Relaxed structures: Hf2TiS6

In Hf2TiS6, a fraction x of the S atoms was replaced by Se. Every composition used one cell of 9 atoms with 6 of these sites, and the atoms and the lattice relaxed.

Hf2TiS6 (C2/m), relaxed in r2SCAN+D3(BJ):
{"group": "C2/m", "cell": {"a": 13.182, "b": 3.562, "c": 8.483, "beta": 105.57}, "sites": [["Hf", "4i", 0.1659, 0.5, 0.328], ["S", "4i", 0.026, 0, 0.2949], ["S", "4i", 0.1312, 0.5, 0.022], ["S", "4i", 0.1938, 0.5, 0.6378], ["Ti", "2a", 0, 0, 0]]}

Hf2TiS6 (C2/m), relaxed in rVV10:
{"group": "C2/m", "cell": {"a": 13.191, "b": 3.601, "c": 8.523, "beta": 104.9}, "sites": [["Hf", "4i", 0.1659, 0.5, 0.3276], ["S", "4i", 0.0248, 0, 0.296], ["S", "4i", 0.1324, 0.5, 0.0207], ["S", "4i", 0.1925, 0.5, 0.639], ["Ti", "2a", 0, 0, 0]]}

Hf2TiSeS5 (Cm), relaxed in r2SCAN+D3(BJ):
{"group": "Cm", "cell": {"a": 13.394, "b": 3.582, "c": 8.519, "beta": 105.76}, "sites": [["Hf", "2a", 0.1645, 0.5, 0.3279], ["Hf", "2a", 0.3311, 0, 0.6716], ["S", "2a", 0.0271, 0, 0.2972], ["S", "2a", 0.1289, 0.5, 0.0245], ["S", "2a", 0.1956, 0.5, 0.6391], ["S", "2a", 0.302, 0, 0.3618], ["S", "2a", 0.3705, 0, 0.9774], ["Se", "2a", 0.4807, 0.5, 0.697], ["Ti", "2a", 0.4996, 0.5, 0.0035]]}

Hf2TiSeS5 (Cm), relaxed in rVV10:
{"group": "Cm", "cell": {"a": 13.421, "b": 3.621, "c": 8.558, "beta": 105.1}, "sites": [["Hf", "2a", 0.1648, 0.5, 0.3265], ["Hf", "2a", 0.3305, 0, 0.6724], ["S", "2a", 0.0264, 0, 0.2988], ["S", "2a", 0.1299, 0.5, 0.0227], ["S", "2a", 0.1944, 0.5, 0.6402], ["S", "2a", 0.3034, 0, 0.3607], ["S", "2a", 0.3693, 0, 0.9791], ["Se", "2a", 0.4823, 0.5, 0.6955], ["Ti", "2a", 0.4991, 0.5, 0.0039]]}

Hf2TiSe4S2 (C2/m), relaxed in r2SCAN+D3(BJ):
{"group": "C2/m", "cell": {"a": 13.528, "b": 3.647, "c": 8.887, "beta": 107.17}, "sites": [["Hf", "4i", 0.165, 0.5, 0.3273], ["S", "4i", 0.0315, 0, 0.2852], ["Se", "4i", 0.1373, 0.5, 0.0195], ["Se", "4i", 0.1851, 0.5, 0.6345], ["Ti", "2a", 0, 0, 0]]}

Hf2TiSe4S2 (C2/m), relaxed in rVV10:
{"group": "C2/m", "cell": {"a": 13.553, "b": 3.689, "c": 8.945, "beta": 106.61}, "sites": [["Hf", "4i", 0.1644, 0.5, 0.3276], ["S", "4i", 0.0303, 0, 0.286], ["Se", "4i", 0.1391, 0.5, 0.0183], ["Se", "4i", 0.1834, 0.5, 0.6361], ["Ti", "2a", 0, 0, 0]]}

Hf2TiSe5S (Cm), relaxed in r2SCAN+D3(BJ):
{"group": "Cm", "cell": {"a": 13.853, "b": 3.668, "c": 8.796, "beta": 106.65}, "sites": [["Hf", "2a", 0.1643, 0.5, 0.3299], ["Hf", "2a", 0.334, 0, 0.676], ["S", "2a", 0.3759, 0, 0.9726], ["Se", "2a", 0.0214, 0, 0.2979], ["Se", "2a", 0.1339, 0.5, 0.0208], ["Se", "2a", 0.1914, 0.5, 0.6446], ["Se", "2a", 0.3064, 0, 0.3599], ["Se", "2a", 0.4751, 0.5, 0.6991], ["Ti", "2a", 0.4974, 0.5, 0.9992]]}

Hf2TiSe5S (Cm), relaxed in rVV10:
{"group": "Cm", "cell": {"a": 13.9, "b": 3.709, "c": 8.851, "beta": 106.09}, "sites": [["Hf", "2a", 0.1645, 0.5, 0.329], ["Hf", "2a", 0.3339, 0, 0.6771], ["S", "2a", 0.375, 0, 0.974], ["Se", "2a", 0.0199, 0, 0.2996], ["Se", "2a", 0.1355, 0.5, 0.0189], ["Se", "2a", 0.1896, 0.5, 0.6458], ["Se", "2a", 0.3082, 0, 0.3584], ["Se", "2a", 0.4764, 0.5, 0.6975], ["Ti", "2a", 0.4969, 0.5, 0.9997]]}

Hf2TiSe6 (C2/m), relaxed in r2SCAN+D3(BJ):
{"group": "C2/m", "cell": {"a": 13.872, "b": 3.69, "c": 8.869, "beta": 106.59}, "sites": [["Hf", "4i", 0.1657, 0.5, 0.3291], ["Se", "4i", 0.0243, 0, 0.2981], ["Se", "4i", 0.1336, 0.5, 0.0213], ["Se", "4i", 0.1921, 0.5, 0.6402], ["Ti", "2a", 0, 0, 0]]}

Hf2TiSe6 (C2/m), relaxed in rVV10:
{"group": "C2/m", "cell": {"a": 13.914, "b": 3.732, "c": 8.924, "beta": 106.0}, "sites": [["Hf", "4i", 0.1657, 0.5, 0.3286], ["Se", "4i", 0.0227, 0, 0.2998], ["Se", "4i", 0.1352, 0.5, 0.0195], ["Se", "4i", 0.1904, 0.5, 0.6417], ["Ti", "2a", 0, 0, 0]]}
